Relaxed structures: Al8C3N4

In Al8C3N4, one Al atom in 24 (next to 3 C) was replaced by Mg, Ag or Sb. All runs used one cell of 45 atoms, in which the atoms and the lattice relaxed.

Mg substituting for Al (next to 3 C) in Al8C3N4 (R-3m), 1 in 24, relaxed in r2SCAN:
45
Lattice="4.8337 -2.7908 0 4.8337 2.7907 0 1.6112 0.9302 18.5121" pbc="T T T"
Al 1.614 0.928 0.971
Al 4.832 0.929 0.971
Al 8.055 0.934 0.971
N 1.615 0.928 2.801
N 4.83 0.928 2.801
N 8.056 0.934 2.801
Al 3.223 0 3.486
Al 6.445 0 3.459
Al 4.834 2.791 3.459
N 3.222 0 5.327
N 6.445 0 5.286
N 4.834 2.791 5.286
Al 6.423 -1.848 5.982
Al 4.856 0.943 5.982
Al 8.056 0.905 5.982
C 6.352 -1.807 7.921
C 8.056 0.823 7.921
C 4.926 0.984 7.921
Mg 3.222 0 8.26
Al 6.445 0 8.401
Al 4.834 2.791 8.401
Al 1.628 0.92 10.201
Al 4.817 0.92 10.201
Al 8.056 0.95 10.201
C 3.222 0 10.616
C 6.445 0 10.56
C 4.834 2.791 10.56
Al 3.222 0 12.546
Al 6.445 0 12.516
Al 4.834 2.791 12.516
N 6.438 -1.856 13.207
N 4.841 0.934 13.208
N 8.056 0.922 13.207
Al 6.441 -1.858 15.04
Al 4.837 0.932 15.041
Al 8.056 0.926 15.04
N 3.222 0 15.699
N 6.445 0 15.705
N 4.834 2.791 15.705
Al 3.222 0 17.533
Al 6.446 0 17.537
Al 9.667 0.001 17.537
C 1.612 0.93 18.509
C 4.833 0.93 18.505
C 8.056 0.931 18.509

Mg substituting for Al (next to 3 C) in Al8C3N4 (R-3m), 1 in 24, relaxed in PBEsol:
45
Lattice="4.8377 -2.7931 0 4.8377 2.793 0 1.6126 0.931 18.5361" pbc="T T T"
Al 1.616 0.928 0.972
Al 4.835 0.93 0.972
Al 8.062 0.935 0.972
N 1.616 0.929 2.812
N 4.834 0.929 2.812
N 8.063 0.936 2.812
Al 3.225 0 3.487
Al 6.45 0 3.459
Al 4.838 2.793 3.459
N 3.225 0 5.34
N 6.45 0 5.296
N 4.838 2.793 5.296
Al 6.428 -1.849 5.983
Al 4.86 0.944 5.983
Al 8.063 0.905 5.983
C 6.357 -1.808 7.931
C 8.063 0.824 7.931
C 4.931 0.985 7.931
Mg 3.225 0 8.268
Al 6.45 0 8.42
Al 4.838 2.793 8.42
Al 1.63 0.921 10.22
Al 4.82 0.921 10.22
Al 8.063 0.951 10.22
C 3.225 0 10.632
C 6.45 0 10.574
C 4.838 2.793 10.574
Al 6.45 0 12.537
Al 4.838 2.793 12.537
Al 3.225 0 12.57
N 6.443 -1.858 13.219
N 4.845 0.935 13.219
N 8.063 0.922 13.219
Al 6.446 -1.86 15.062
Al 4.842 0.933 15.063
Al 8.063 0.926 15.062
N 3.225 0 15.709
N 6.451 0 15.716
N 4.838 2.793 15.716
Al 3.224 0 17.553
Al 6.451 0 17.558
Al 9.675 0.001 17.558
C 1.613 0.931 18.532
C 4.837 0.931 18.527
C 8.063 0.931 18.532

Mg substituting for Al (next to 3 C) in Al8C3N4 (R-3m), 1 in 24, relaxed in HSE06:
45
Lattice="4.8274 -2.7871 0 4.8274 2.7871 0 1.6091 0.929 18.5118" pbc="T T T"
Al 1.612 0.927 0.976
Al 4.826 0.928 0.976
Al 8.045 0.933 0.976
N 1.612 0.927 2.798
N 4.824 0.927 2.798
N 8.046 0.933 2.798
Al 3.218 0 3.49
Al 6.436 0 3.465
Al 4.827 2.787 3.465
N 3.218 0 5.322
N 6.436 0 5.284
N 4.827 2.787 5.284
Al 6.416 -1.846 5.988
Al 4.847 0.941 5.988
Al 8.046 0.906 5.988
C 6.347 -1.807 7.919
C 8.046 0.826 7.919
C 4.917 0.981 7.919
Mg 3.218 0 8.269
Al 6.436 0 8.405
Al 4.827 2.787 8.405
Al 1.628 0.918 10.203
Al 4.809 0.918 10.203
Al 8.046 0.951 10.203
C 3.218 0 10.623
C 6.436 0 10.56
C 4.827 2.787 10.56
Al 3.218 0 12.542
Al 6.436 0 12.509
Al 4.827 2.787 12.509
N 6.428 -1.853 13.208
N 4.835 0.934 13.209
N 8.046 0.92 13.208
Al 6.432 -1.856 15.033
Al 4.832 0.931 15.034
Al 8.046 0.924 15.033
N 3.218 0 15.699
N 6.437 0 15.706
N 4.827 2.787 15.706
Al 3.218 0 17.525
Al 6.437 0 17.53
Al 9.655 0.001 17.53
C 1.609 0.929 18.507
C 4.827 0.929 18.503
C 8.046 0.929 18.507

Mg substituting for Al (next to 3 C) in Al8C3N4 (R-3m), 1 in 24, relaxed in HISS:
45
Lattice="4.8072 -2.7755 0 4.8073 2.7755 0 1.6024 0.9252 18.4348" pbc="T T T"
Al 1.605 0.923 0.974
Al 4.805 0.924 0.974
Al 8.011 0.929 0.974
N 1.606 0.923 2.781
N 4.804 0.923 2.781
N 8.012 0.929 2.781
Al 3.205 0 3.482
Al 6.41 0 3.458
Al 4.807 2.776 3.458
N 3.205 0 5.298
N 6.41 0 5.262
N 4.807 2.775 5.262
Al 6.39 -1.839 5.973
Al 4.827 0.937 5.973
Al 8.012 0.902 5.973
C 6.321 -1.799 7.89
C 8.012 0.822 7.89
C 4.896 0.977 7.89
Mg 3.205 0 8.241
Al 6.41 0 8.37
Al 4.807 2.775 8.37
Al 1.621 0.915 10.156
Al 4.789 0.915 10.156
Al 8.012 0.946 10.156
C 6.41 0 10.513
C 4.807 2.775 10.513
C 3.205 0 10.574
Al 6.41 0 12.447
Al 4.807 2.775 12.447
Al 3.205 0 12.48
N 6.402 -1.846 13.154
N 4.815 0.93 13.155
N 8.012 0.916 13.154
Al 6.406 -1.848 14.965
Al 4.811 0.928 14.965
Al 8.012 0.92 14.965
N 3.205 0 15.639
N 6.41 0 15.646
N 4.807 2.776 15.646
Al 3.204 0 17.451
Al 6.41 0 17.456
Al 9.614 0.001 17.456
C 1.603 0.925 18.43
C 4.807 0.925 18.427
C 8.012 0.926 18.43

Ag substituting for Al (next to 3 C) in Al8C3N4 (R-3m), 1 in 24, relaxed in r2SCAN:
45
Lattice="4.8055 -2.7749 0 4.8052 2.7743 -0.0001 1.6015 0.9246 18.8256" pbc="T T T"
Al 1.604 0.921 0.944
Al 4.806 0.925 0.944
Al 8.006 0.928 0.944
N 1.604 0.923 2.78
N 4.803 0.923 2.779
N 8.009 0.927 2.78
Al 6.407 0 3.436
Al 4.805 2.774 3.436
Al 3.204 0 3.453
N 3.204 0 5.299
N 6.407 0 5.269
N 4.805 2.774 5.269
Al 6.393 -1.842 5.955
Al 4.82 0.933 5.957
Al 8.009 0.908 5.955
C 6.292 -1.783 7.914
C 8.01 0.791 7.914
C 4.918 0.99 7.917
Ag 3.201 -0.002 8.507
Al 6.408 0 8.603
Al 4.806 2.775 8.603
Al 1.649 0.898 10.563
Al 4.758 0.897 10.559
Al 8.009 0.979 10.563
C 6.407 0 10.773
C 4.805 2.774 10.773
C 3.204 0 11.047
Al 6.407 0 12.795
Al 4.805 2.774 12.795
Al 3.204 0 12.927
N 6.38 -1.834 13.498
N 4.833 0.94 13.499
N 8.009 0.892 13.498
Al 6.391 -1.841 15.345
Al 4.821 0.934 15.346
Al 8.009 0.906 15.345
N 3.203 0 15.967
N 6.407 -0.001 15.996
N 4.805 2.774 15.996
Al 3.203 -0.001 17.821
Al 6.408 -0.001 17.839
Al 9.611 0 17.839
C 1.603 0.924 18.793
C 4.804 0.924 18.79
C 8.009 0.926 18.793

Ag substituting for Al (next to 3 C) in Al8C3N4 (R-3m), 1 in 24, relaxed in PBEsol:
45
Lattice="4.8058 -2.7751 0 4.8055 2.7744 -0.0001 1.6016 0.9247 18.8522" pbc="T T T"
Al 1.604 0.92 0.949
Al 4.807 0.925 0.949
Al 8.006 0.928 0.949
N 1.604 0.923 2.792
N 4.803 0.923 2.792
N 8.009 0.927 2.792
Al 6.407 0 3.443
Al 4.805 2.774 3.443
Al 3.204 0 3.459
N 3.204 0 5.312
N 6.407 0 5.285
N 4.806 2.774 5.285
Al 6.396 -1.843 5.964
Al 4.817 0.931 5.966
Al 8.01 0.911 5.964
C 6.31 -1.793 7.929
C 8.01 0.812 7.929
C 4.9 0.979 7.932
Ag 3.201 -0.002 8.55
Al 6.408 0 8.622
Al 4.806 2.775 8.622
Al 1.648 0.898 10.577
Al 4.759 0.898 10.573
Al 8.01 0.978 10.577
C 6.407 0 10.782
C 4.806 2.774 10.782
C 3.204 0 11.062
Al 6.407 0 12.807
Al 4.805 2.774 12.807
Al 3.204 0 12.949
N 6.379 -1.834 13.507
N 4.834 0.941 13.508
N 8.009 0.891 13.507
Al 6.391 -1.841 15.363
Al 4.822 0.934 15.363
Al 8.009 0.905 15.363
N 3.203 0 15.975
N 6.408 -0.001 16.007
N 4.805 2.775 16.007
Al 3.203 -0.001 17.838
Al 6.408 -0.001 17.858
Al 9.611 0 17.858
C 1.603 0.924 18.818
C 4.804 0.924 18.815
C 8.009 0.926 18.818

Ag substituting for Al (next to 3 C) in Al8C3N4 (R-3m), 1 in 24, relaxed in HSE06:
45
Lattice="4.7985 -2.7717 -0.0001 4.7974 2.7698 -0.0001 1.5986 0.923 18.8178" pbc="T T T"
Al 1.601 0.919 0.947
Al 4.799 0.923 0.946
Al 7.994 0.926 0.947
N 1.602 0.922 2.777
N 4.796 0.921 2.777
N 7.997 0.925 2.777
Al 6.397 -0.001 3.435
Al 4.797 2.769 3.435
Al 3.199 0 3.452
N 3.199 -0.001 5.293
N 6.397 -0.001 5.264
N 4.798 2.769 5.264
Al 6.385 -1.84 5.95
Al 7.997 0.907 5.95
Al 4.81 0.93 5.954
C 6.291 -1.783 7.905
C 7.999 0.797 7.905
C 4.899 0.981 7.913
Ag 3.191 -0.005 8.538
Al 6.398 0 8.593
Al 4.799 2.77 8.593
Al 1.644 0.898 10.569
Al 4.753 0.897 10.561
Al 7.997 0.974 10.569
C 6.397 -0.001 10.771
C 4.798 2.769 10.771
C 3.199 0 11.043
Al 6.396 -0.001 12.791
Al 4.797 2.769 12.791
Al 3.199 -0.001 12.922
N 6.37 -1.833 13.492
N 4.825 0.938 13.493
N 7.996 0.89 13.492
Al 6.382 -1.84 15.337
Al 4.813 0.931 15.338
Al 7.996 0.904 15.337
N 3.198 -0.001 15.957
N 6.397 -0.002 15.986
N 4.797 2.77 15.986
Al 3.198 -0.001 17.808
Al 6.398 -0.002 17.826
Al 9.595 -0.001 17.826
C 1.6 0.922 18.782
C 4.796 0.922 18.779
C 7.996 0.923 18.782

Sb substituting for Al (next to 3 C) in Al8C3N4 (R-3m), 1 in 24, relaxed in r2SCAN:
45
Lattice="4.8568 -2.8041 0 4.8568 2.8041 0 1.6189 0.9347 18.3878" pbc="T T T"
Al 1.623 0.932 0.903
Al 4.853 0.933 0.903
Al 8.094 0.939 0.903
N 1.624 0.932 2.787
N 4.852 0.932 2.787
N 8.095 0.94 2.787
Al 6.476 0 3.332
Al 4.857 2.804 3.332
Al 3.238 0 3.363
N 6.476 0 5.215
N 4.857 2.804 5.215
N 3.238 0 5.269
Al 6.445 -1.851 5.8
Al 8.095 0.899 5.8
Al 4.888 0.953 5.8
C 6.403 -1.827 7.82
C 8.095 0.851 7.82
C 4.929 0.977 7.821
Sb 3.238 0 8.266
Al 6.476 0 8.362
Al 4.857 2.804 8.362
Al 6.453 -1.856 10.409
Al 4.879 0.948 10.408
Al 8.095 0.909 10.409
C 3.238 0 10.536
C 6.476 0 10.545
C 4.857 2.804 10.545
Al 3.238 0 12.577
Al 6.476 0 12.557
Al 4.857 2.804 12.557
N 1.622 0.933 13.088
N 4.854 0.933 13.088
N 8.095 0.938 13.088
Al 1.619 0.935 15.002
Al 4.857 0.935 15.003
Al 8.095 0.934 15.002
N 3.238 0 15.517
N 6.476 0 15.517
N 4.857 2.804 15.517
Al 3.236 -0.001 17.42
Al 6.477 -0.001 17.42
Al 9.714 0.002 17.42
C 1.619 0.935 18.348
C 4.857 0.935 18.341
C 8.095 0.935 18.348

Sb substituting for Al (next to 3 C) in Al8C3N4 (R-3m), 1 in 24, relaxed in PBEsol:
45
Lattice="4.8641 -2.8083 0 4.8641 2.8083 0 1.6213 0.9361 18.4133" pbc="T T T"
Al 1.625 0.934 0.917
Al 4.86 0.934 0.917
Al 8.107 0.941 0.917
N 1.627 0.933 2.801
N 4.859 0.933 2.801
N 8.107 0.942 2.801
Al 6.485 0 3.343
Al 4.864 2.808 3.343
Al 3.243 0 3.379
N 6.485 0 5.229
N 4.864 2.808 5.229
N 3.243 0 5.288
Al 6.453 -1.854 5.814
Al 8.107 0.899 5.814
Al 4.896 0.955 5.814
C 6.412 -1.83 7.833
C 8.107 0.851 7.833
C 4.938 0.979 7.833
Sb 3.243 0 8.275
Al 6.485 0 8.381
Al 4.864 2.808 8.381
Al 6.464 -1.86 10.424
Al 4.885 0.948 10.425
Al 8.107 0.911 10.424
C 3.243 0 10.545
C 6.485 0 10.556
C 4.864 2.808 10.556
Al 3.243 0 12.589
Al 6.485 0 12.57
Al 4.864 2.808 12.57
N 1.625 0.934 13.097
N 4.861 0.934 13.097
N 8.107 0.94 13.097
Al 1.621 0.936 15.015
Al 4.864 0.936 15.015
Al 8.107 0.936 15.015
N 3.243 0 15.528
N 6.486 0 15.527
N 4.864 2.808 15.527
Al 3.241 -0.001 17.43
Al 6.487 -0.001 17.429
Al 9.728 0.002 17.429
C 1.621 0.936 18.374
C 4.864 0.936 18.366
C 8.107 0.936 18.373

Sb substituting for Al (next to 3 C) in Al8C3N4 (R-3m), 1 in 24, relaxed in HSE06:
45
Lattice="4.8504 -2.8004 0 4.8504 2.8004 0 1.6168 0.9335 18.3509" pbc="T T T"
Al 1.621 0.931 0.908
Al 4.847 0.931 0.908
Al 8.084 0.938 0.908
N 1.622 0.931 2.788
N 4.845 0.931 2.788
N 8.084 0.939 2.788
Al 6.467 0 3.329
Al 4.85 2.8 3.329
Al 3.234 0 3.361
N 6.467 0 5.209
N 4.85 2.8 5.209
N 3.234 0 5.265
Al 6.436 -1.849 5.79
Al 8.084 0.898 5.79
Al 4.881 0.951 5.791
C 6.399 -1.828 7.81
C 8.084 0.855 7.81
C 4.918 0.973 7.81
Sb 3.233 0 8.253
Al 6.467 0 8.343
Al 4.85 2.8 8.343
Al 6.444 -1.853 10.388
Al 4.874 0.947 10.387
Al 8.084 0.906 10.388
C 3.234 0 10.504
C 6.467 0 10.524
C 4.85 2.8 10.524
Al 3.234 0 12.549
Al 6.467 0 12.533
Al 4.85 2.8 12.533
N 1.621 0.931 13.056
N 4.846 0.931 13.057
N 8.084 0.938 13.056
Al 1.617 0.933 14.969
Al 4.85 0.933 14.97
Al 8.084 0.934 14.969
N 3.233 0 15.477
N 6.468 0 15.475
N 4.85 2.801 15.475
Al 3.232 -0.001 17.378
Al 6.469 -0.001 17.377
Al 9.701 0.002 17.377
C 1.617 0.934 18.309
C 4.851 0.934 18.302
C 8.084 0.933 18.309

Sb substituting for Al (next to 3 C) in Al8C3N4 (R-3m), 1 in 24, relaxed in HISS:
45
Lattice="4.8283 -2.7877 0 4.8283 2.7876 0 1.6094 0.9292 18.2405" pbc="T T T"
Al 1.613 0.927 0.897
Al 4.825 0.927 0.897
Al 8.047 0.934 0.897
N 1.614 0.927 2.772
N 4.824 0.926 2.772
N 8.047 0.934 2.772
Al 3.219 0 3.338
Al 6.438 0 3.307
Al 4.828 2.787 3.307
N 3.219 0 5.235
N 6.438 0 5.181
N 4.828 2.787 5.181
Al 6.407 -1.841 5.756
Al 4.859 0.947 5.756
Al 8.047 0.894 5.756
C 6.375 -1.822 7.769
C 8.047 0.857 7.769
C 4.891 0.965 7.77
Sb 3.218 0 8.21
Al 6.438 0 8.286
Al 4.828 2.788 8.286
Al 6.412 -1.844 10.322
Al 4.854 0.944 10.32
Al 8.047 0.9 10.322
C 3.219 0 10.434
C 6.438 0 10.461
C 4.828 2.788 10.461
Al 3.219 0 12.473
Al 6.437 0 12.459
Al 4.828 2.787 12.459
N 1.615 0.926 12.976
N 4.823 0.926 12.977
N 8.047 0.935 12.976
Al 1.61 0.929 14.881
Al 4.828 0.929 14.882
Al 8.047 0.93 14.881
N 3.219 0 15.384
N 6.438 0 15.381
N 4.828 2.788 15.381
Al 3.217 -0.001 17.279
Al 6.439 -0.001 17.278
Al 9.657 0.002 17.278
C 1.609 0.929 18.198
C 4.829 0.929 18.191
C 8.047 0.929 18.198
